Crystal record: PtNi2PdGe2Si2 (I4mm)

This crystal was derived from PtNi3Ge2Si2 (Pmm2; itself made from NiSi by substitution) by replacing 33.3% of the Ni by Pd in an ordered pattern.

We optimised the atoms and lattice with plane-wave PBEsol in VASP, keeping the symmetry. For comparison we relaxed it with the machine-learned potential PET-OMat-S.

Computing times, on virtual CPUs of a shared Intel Xeon server
Method | k-points | One run
PBEsol (VASP) | 7×7×7 | 3.7 min on 12 CPUs
PET-OMat-S | n/a | under 1 s on 1 CPU
One run is the wall time to compute the 16-atom cell from scratch, at fixed geometry with those k-points, plus any analysis of its bands, orbitals and charges, which differs between methods.

The properties listed below are for a state with no moment on Ni. The density of states is a broadened average over interpolated bands, and can be 20% or more from the value at the Fermi level itself.

Formation energy (eV/atom): PBEsol gives −0.441, PET-OMat-S gives −0.364
Volume per atom (Å³): PBEsol gives 13.56, PET-OMat-S gives 14.04
Bulk modulus (GPa): PET-OMat-S gives 144
Density of states within 0.4 eV of E_F (states/eV per atom): PBEsol gives 0.30

It has no band gap in PBEsol.

At 0 K, PET-OMat-S finds no imaginary vibration in a supercell of 64 atoms. Its PBEsol energy of mixing from PtNi3Ge2Si2 and PtPd3Ge2Si2 in the Pmm2 structure is +20 meV/atom.

The crystal is tetragonal (I4mm). Its primitive cell in POSCAR format:
PtNi2PdGe2Si2
1.0
-3.3248 3.3248 0
-3.3248 -3.3248 0
3.3248 0 9.8143
Si Pd Ni Ge Pt
4 2 4 4 2
Direct
0.0334 0.0334 0.0668
0.5423 0.5423 0.0846
0.4562 0.9562 0.9123
0.9562 0.4562 0.9123
0.1616 0.1616 0.3232
0.4177 0.4177 0.8353
0.6664 0.6664 0.3327
0.917 0.917 0.8341
0.3384 0.8384 0.6769
0.8384 0.3384 0.6769
0.2128 0.7128 0.4257
0.7128 0.2128 0.4257
0.2931 0.2931 0.5861
0.7939 0.7939 0.5879
0.0798 0.5798 0.1597
0.5798 0.0798 0.1597